Tetragonal Ni4GeSi3 from first principles

The starting structure is that of NiSi (Pmmn), with 1/4 of the Si replaced by Ge in one ordered arrangement.

We optimised the atoms and lattice with plane-wave PBEsol in our DFT code, keeping the symmetry. For comparison we relaxed it with the hybrid HSE06 (our DFT code), the machine-learned potential MACE-MPA-0 and OFR2 (VASP).

Computing times, on virtual CPUs of a shared AMD EPYC server
Method | k-points | One run
PBEsol (our DFT code) | 9×9×8 | 44 s on 1 CPU
OFR2 (VASP) | 9×9×8 | not given
r2SCAN (our DFT code) | 9×9×8 | 77 s on 1 CPU
HSE06 (our DFT code) | 7×7×7 | 75 s on 4 CPUs
RPA@r2SCAN (VASP) | n/a | not given
MACE-MPA-0 | n/a | under 1 s on 1 CPU
One run is the wall time to compute the 8-atom cell from scratch, at fixed geometry with those k-points, plus any analysis of its bands, orbitals and charges, which differs between methods. The RPA's time for a cell covers about twenty starts of its program, on the primitive cell and several k-meshes, which count as one run.

The properties listed below are for a state with no moment on Ni. HSE06 tends to make a metal's bands too wide and its moments too large, so a GGA is often nearer to measurement. OFR2 is an orbital-free form of r2SCAN, made for metals, which takes the density's Laplacian in place of the kinetic energy density. The density of states is a broadened average over interpolated bands, and can be 20% or more from the value at the Fermi level itself.

Tetragonal, P4mm (No. 99), with a = 4.460 Å, c = 4.705 Å
Si 2c (0, 1/2, 0.161), 1b (1/2, 1/2, 0.842)
Ni 1a (0, 0, 0.342), 2c (0, 1/2, 0.654), 1b (1/2, 1/2, 0.343)
Ge 1a (0, 0, 0.841)

Property | PBEsol | HSE06 | MACE-MPA-0 | OFR2
Formation energy (eV/atom) | −0.456 | −0.403 | −0.372 | −0.346
Volume per atom (Å³) | 11.70 | 11.70 | 11.95 | 11.74
Bulk modulus (GPa) | n/a | n/a | 174 | n/a
Density of states at E_F (states/eV per atom) | 0.30 | 0.22 | n/a | 0.30
Highest phonon at Γ (cm⁻¹) | 389 | n/a | 337 | n/a

It has no band gap in PBEsol. It has none in HSE06 either. The tight-binding model GFN1-xTB disagrees on the bulk modulus, giving 88 GPa.

At 0 K, PBEsol finds almost no stiffness against one strain. The RPA's numerical error is about 5 meV per atom in a crystal with a clear gap and 15 in one without, or at times three times that, so it doesn't resolve smaller differences. Its formation energies count from magnetic elements whose own energies can be 0.1 to 0.2 eV per atom off. In RPA@r2SCAN (VASP), at the PBEsol geometry and so with some strain energy, this crystal's formation energy from the elements is −0.287 eV/atom.